Relaxed structures: Mg4I5Br3

Biaxial strain was applied to a sheet of Mg4I5Br3 in its plane. Positive strain is tensile. Only the atoms relaxed in the strained cells.

A sheet of Mg4I5Br3, relaxed in PBE (GPAW):
12
Lattice="8.155 -0.0042 0 -4.0476 7.0796 0 0 0 16.458" pbc="T T F"
I 4.088 2.349 6.481
I -2.007 5.903 6.481
Br 0.006 2.361 6.811
Br 2.052 5.903 6.777
Mg -2.021 3.538 8.213
Mg 2.055 3.569 8.214
Mg 0.057 7.062 8.209
Mg 4.08 7.059 8.214
Br 4.108 4.71 9.621
I 2.053 1.173 9.914
I 6.113 1.18 9.952
I 0.013 4.724 9.952

A sheet of Mg4I5Br3, relaxed in PBEsol (VASP):
12
Lattice="8.0104 -0.0044 0 -3.9761 6.9539 0 0 0 16.458" pbc="T T F"
I 4.017 2.307 6.488
I -1.971 5.796 6.488
Br 0.006 2.319 6.815
Br 2.017 5.798 6.779
Mg -1.986 3.476 8.217
Mg 2.018 3.506 8.212
Mg 0.056 6.936 8.208
Mg 4.008 6.933 8.212
Br 4.033 4.627 9.619
I 2.016 1.153 9.907
I 6.004 1.158 9.947
I 0.013 4.641 9.947

A sheet of Mg4I5Br3, +1.5% biaxial strain in its plane, relaxed in PBE (GPAW):
12
Lattice="8.2772 -0.0043 0 -4.1083 7.1857 0 0 0 16.458" pbc="T T F"
I 4.148 2.384 6.503
I -2.037 5.992 6.503
Br 0.005 2.397 6.83
Br 2.083 5.992 6.798
Mg -2.051 3.591 8.209
Mg 2.086 3.625 8.216
Mg 0.06 7.166 8.21
Mg 4.14 7.163 8.216
Br 4.17 4.78 9.601
I 2.085 1.19 9.893
I 6.204 1.198 9.929
I 0.013 4.795 9.929

A sheet of Mg4I5Br3, +1.5% biaxial strain in its plane, relaxed in PBEsol (VASP):
12
Lattice="8.1301 -0.0045 0 -4.0355 7.0578 0 0 0 16.458" pbc="T T F"
I 4.076 2.341 6.511
I -2 5.884 6.511
Br 0.006 2.354 6.836
Br 2.046 5.885 6.8
Mg -2.016 3.528 8.215
Mg 2.048 3.56 8.214
Mg 0.059 7.039 8.209
Mg 4.066 7.036 8.214
Br 4.094 4.696 9.597
I 2.047 1.169 9.884
I 6.093 1.176 9.924
I 0.012 4.71 9.924

A sheet of Mg4I5Br3, +3% biaxial strain in its plane, relaxed in PBE (GPAW):
12
Lattice="8.3995 -0.0043 0 -4.169 7.2919 0 0 0 16.458" pbc="T T F"
I 4.208 2.419 6.526
I -2.068 6.082 6.526
Br 2.113 6.081 6.82
Br 0.004 2.433 6.85
Mg -2.08 3.643 8.205
Mg 2.118 3.681 8.218
Mg 0.063 7.271 8.211
Mg 4.2 7.267 8.218
Br 4.232 4.851 9.58
I 2.116 1.208 9.871
I 6.296 1.216 9.907
I 0.013 4.865 9.907

A sheet of Mg4I5Br3, +3% biaxial strain in its plane, relaxed in PBEsol (VASP):
12
Lattice="8.2502 -0.0045 0 -4.0951 7.1621 0 0 0 16.458" pbc="T T F"
I 4.135 2.375 6.534
I -2.03 5.972 6.534
Br 2.076 5.972 6.822
Br 0.005 2.389 6.858
Mg -2.045 3.579 8.211
Mg 2.079 3.615 8.215
Mg 0.061 7.142 8.209
Mg 4.125 7.139 8.215
Br 4.155 4.765 9.576
I 2.078 1.186 9.862
I 6.183 1.194 9.901
I 0.012 4.78 9.901

A sheet of Mg4I5Br3, +4.5% biaxial strain in its plane, relaxed in PBE (GPAW):
12
Lattice="8.5219 -0.0044 0 -4.2297 7.3981 0 0 0 16.458" pbc="T T F"
I 4.269 2.454 6.549
I -2.098 6.171 6.549
Br 2.142 6.17 6.842
Br 0.002 2.47 6.87
Mg -2.108 3.695 8.199
Mg 2.15 3.737 8.221
Mg 0.066 7.376 8.212
Mg 4.259 7.371 8.221
Br 4.294 4.921 9.56
I 2.147 1.225 9.849
I 6.388 1.234 9.884
I 0.013 4.936 9.884

A sheet of Mg4I5Br3, +4.5% biaxial strain in its plane, relaxed in PBEsol (VASP):
12
Lattice="8.3704 -0.0046 0 -4.1548 7.2664 0 0 0 16.458" pbc="T T F"
I 4.194 2.41 6.557
I -2.06 6.06 6.557
Br 2.106 6.059 6.845
Br 0.004 2.425 6.879
Mg -2.073 3.631 8.207
Mg 2.11 3.669 8.218
Mg 0.064 7.245 8.21
Mg 4.183 7.241 8.218
Br 4.216 4.834 9.554
I 2.109 1.203 9.839
I 6.273 1.211 9.878
I 0.012 4.849 9.878
